PbCr2GeO6 (P4mm)

PbCr2GeO6 was derived from PbTi2GeO6 (P4mm; itself made from PbTiO3 by substitution) by replacing Ti by Cr.

Method
Structure relaxed by rev-vdW-DF2 in the program VASP.

Computing times, on virtual CPUs of a shared server
Method | k-points | One run
rev-vdW-DF2 (VASP) | 8×8×3 | 3.5 min on 4 CPUs
LAK (VASP) | 8×8×3 | 8.1 min on 2 CPUs
One run is the wall time to compute the 10-atom cell from scratch, at fixed geometry with those k-points, plus any analysis of its bands, orbitals and charges, which differs between methods.

A machine-learned potential finds that this structure, once disturbed, distorts and gains at least 148 meV per atom. The density of states is a broadened average over interpolated bands, and can be 20% or more from the value at the Fermi level itself. rev-vdW-DF2 often misses the gap of magnetic compounds like this one. The spins were started parallel, and another order may lie lower.

Structure
Tetragonal, P4mm (No. 99), with a = 3.701 Å, c = 9.122 Å
O 2c (0, 1/2, 0.227), 1b (1/2, 1/2, 0.474), 2c (0, 1/2, 0.750), 1b (1/2, 1/2, 0.994)
Cr 1b (1/2, 1/2, 0.286), 1b (1/2, 1/2, 0.811)
Ge 1a (0, 0, 0.097)
Pb 1a (0, 0, 0.576)

Properties
Property | rev-vdW-DF2
Formation energy (eV/atom) | −1.661
Spin moment per atom (μB) | 0.40
Volume per atom (Å³) | 12.49
Density of states at E_F (states/eV per atom) | 0.41

It has no band gap in rev-vdW-DF2, and the states at the Fermi level are mainly Cr d and O p.